Tetragonal HgMnSeTe from first principles

HgMnSeTe was built from HgZnSeTe (P-4m2; itself made from ZnTe by substitution) by replacing Zn by Mn.

VASP relaxed the cell in r2SCAN, with PBE PAW potentials (Mn_pv, Se, Te, Hg), a 500 eV cutoff, Gaussian smearing of 0.1 eV. That geometry also served for the hybrid HSE06 (VASP). A copy was also relaxed with PBEsol (VASP).

Computing times, on virtual CPUs of a shared Intel Xeon server
Method | k-points | One run
r2SCAN (VASP) | 9×9×3 | not given
r2SCAN (GPAW) | 9×9×3 | 3.2 min on 8 CPUs
PBEsol (VASP) | 9×9×3 | not given
LAK (VASP) | 9×9×3 | not given
HSE06 (VASP) | 5×5×2 | not given
One run is the wall time to compute the 8-atom cell from scratch, at fixed geometry with those k-points, plus any analysis of its bands, orbitals and charges, which differs between methods.

Spin-orbit coupling is left out of the properties listed below, though the crystal holds Hg and Te. The formation energy's elemental references include antiferromagnetic fcc Mn. Bulk HgMnSeTe was computed with parallel spins. At its relaxed geometry under PBEsol, one antiparallel start ends about 140 meV per magnetic atom lower, so the moment, gap and stability given are not the ground state's.

data_HgMnSeTe
_symmetry_space_group_name_H-M 'P-4m2'
_symmetry_Int_Tables_number 115
_cell_length_a 4.45
_cell_length_b 4.45
_cell_length_c 12.303
_cell_angle_alpha 90
_cell_angle_beta 90
_cell_angle_gamma 90
loop_
_atom_site_label
_atom_site_fract_x
_atom_site_fract_y
_atom_site_fract_z
Mn1 0.5 0.5 0.5
Mn2 0.5 0.5 0
Se1 0 0.5 0.3954
Te1 0.5 0 0.1282
Hg1 0 0 0.27

At 0 K, the machine-learned potential PET-OMat-S finds no imaginary vibration in a supercell of 32 atoms.

Property | r2SCAN | HSE06 | PBEsol
Band gap (eV) | 0.05 | 0.61 | 0.00
Formation energy (eV/atom) | −0.468 | n/a | −0.107
Spin moment per atom (μB) | 1.25 | 1.25 | 1.24
Volume per atom (Å³) | 30.46 | n/a | 29.18

The r2SCAN gap is so narrow that the bands may be crossed or inverted.